CaBa4Se3S2 (Cm)

This crystal was modelled from CaPb4S5 (I4/m) by replacing 60% of the S by Se in an ordered pattern, then replacing Pb by Ba.

Our DFT code relaxed the cell in r2SCAN, with our DFT code's soft PAW datasets, plane waves to 500 eV, Gaussian smearing of 0.02 eV. That geometry also served for the hybrid HSE06 (our DFT code). A copy was also relaxed with PBEsol (our DFT code).

Computing times, on virtual CPUs of a shared Intel Xeon server
Method | k-points | One run
r2SCAN (our DFT code) | 5×5×5 | 4.2 min on 2 CPUs
PBEsol (our DFT code) | 5×5×5 | 4 min on 2 CPUs
r2SCAN-L (VASP) | 5×5×5 | not given
r2SCAN+SOC (our DFT code) | 5×5×5 | 6 min on 4 CPUs
HSE06 (our DFT code) | 3×3×3 | 2.9 min on 2 CPUs
sX-LDA (VASP) | 3×3×3 | not given
One run is the wall time to compute the 10-atom cell from scratch, at fixed geometry with those k-points, plus any analysis of its bands, orbitals and charges, which differs between methods.

The formation energy's elemental references include the S8 molecule.

The crystal is monoclinic (Cm). Its primitive cell in extended XYZ format, in Å:
10
Lattice="-5.0604 5.0709 3.2448 5.0604 -5.0709 3.2448 5.0576 5.0681 -3.2448" pbc="T T T"
S 5.042 5.061 0
S 4.126 2.2 3.245
Se 7.242 0.946 0
Se -2.18 4.135 3.245
Se 0.933 2.866 0
Ca 5.028 5.004 3.245
Ba 4.11 2.103 0
Ba 1.009 2.948 3.245
Ba 2.043 6.052 0
Ba 2.992 -0.906 3.245

Ca has 3 S at 2.95 to 3.25 and 3 Se at 3.02 to 3.08 Å.

Property | r2SCAN | HSE06 | PBEsol
Band gap (eV) | 2.46 | 2.94 | 1.90
Formation energy (eV/atom) | −2.360 | n/a | −2.067
Volume per atom (Å³) | 33.29 | n/a | 31.90
Harmonic-mean hole mass (m_e) | 0.56 | n/a | n/a
Mean electronic permittivity | 4.68 | n/a | 5.38
Highest TO phonon at Γ (cm⁻¹) | 217 | n/a | 216

In r2SCAN the gap is indirect; the valence edge is mainly Se p and S p; the conduction edge is mainly Ba d.

At 0 K, r2SCAN finds it unstable, with imaginary vibration at the zone centre (down to 74i cm⁻¹).